Relaxed structures: Ca2TiGeO6

In Ca2TiGeO6, every Ti atom was replaced by V or Hf. Each began in the structure of Ca2TiGeO6, and the atoms and the lattice relaxed within its symmetry.

Ca2TiGeO6 (P4/mmm), unstable to distortion according to a learned potential, relaxed in PBE (CP2K):
{"group": "P4/mmm", "cell": {"a": 3.864, "c": 7.631}, "sites": [["Ca", "2h", 0.5, 0.5, 0.2442], ["Ge", "1a", 0, 0, 0], ["O", "2e", 0, 0.5, 0.5], ["O", "2f", 0, 0.5, 0], ["O", "2g", 0, 0, 0.2442], ["Ti", "1b", 0, 0, 0.5]]}

Ca2VGeO6 (P4/mmm), spin-polarized, unstable to distortion according to a learned potential, relaxed in PBE (CP2K):
{"group": "P4/mmm", "cell": {"a": 3.8, "c": 7.682}, "sites": [["Ca", "2h", 0.5, 0.5, 0.2455], ["Ge", "1a", 0, 0, 0], ["O", "2e", 0, 0.5, 0.5], ["O", "2f", 0, 0.5, 0], ["O", "2g", 0, 0, 0.2454], ["V", "1b", 0, 0, 0.5]]}

Ca2HfGeO6 (P4/mmm), unstable to distortion according to a learned potential, relaxed in PBE (CP2K):
{"group": "P4/mmm", "cell": {"a": 3.999, "c": 7.758}, "sites": [["Ca", "2h", 0.5, 0.5, 0.2306], ["Ge", "1a", 0, 0, 0], ["Hf", "1b", 0, 0, 0.5], ["O", "2e", 0, 0.5, 0.5], ["O", "2f", 0, 0.5, 0], ["O", "2g", 0, 0, 0.2353]]}

Ca2HfGeO6 (P4/mmm), held on the lattice of Ca2TiGeO6, relaxed in PBEsol (VASP):
{"group": "P4/mmm", "cell": {"a": 3.81, "c": 7.529}, "sites": [["Ca", "2h", 0.5, 0.5, 0.2328], ["Ge", "1a", 0, 0, 0], ["Hf", "1b", 0, 0, 0.5], ["O", "2e", 0, 0.5, 0.5], ["O", "2f", 0, 0.5, 0], ["O", "2g", 0, 0, 0.2347]]}

Ca2HfGeO6 (P4/mmm), held on the lattice of Ca2TiGeO6, relaxed in PBE (CP2K):
{"group": "P4/mmm", "cell": {"a": 3.864, "c": 7.631}, "sites": [["Ca", "2h", 0.5, 0.5, 0.2331], ["Ge", "1a", 0, 0, 0], ["Hf", "1b", 0, 0, 0.5], ["O", "2e", 0, 0.5, 0.5], ["O", "2f", 0, 0.5, 0], ["O", "2g", 0, 0, 0.2358]]}
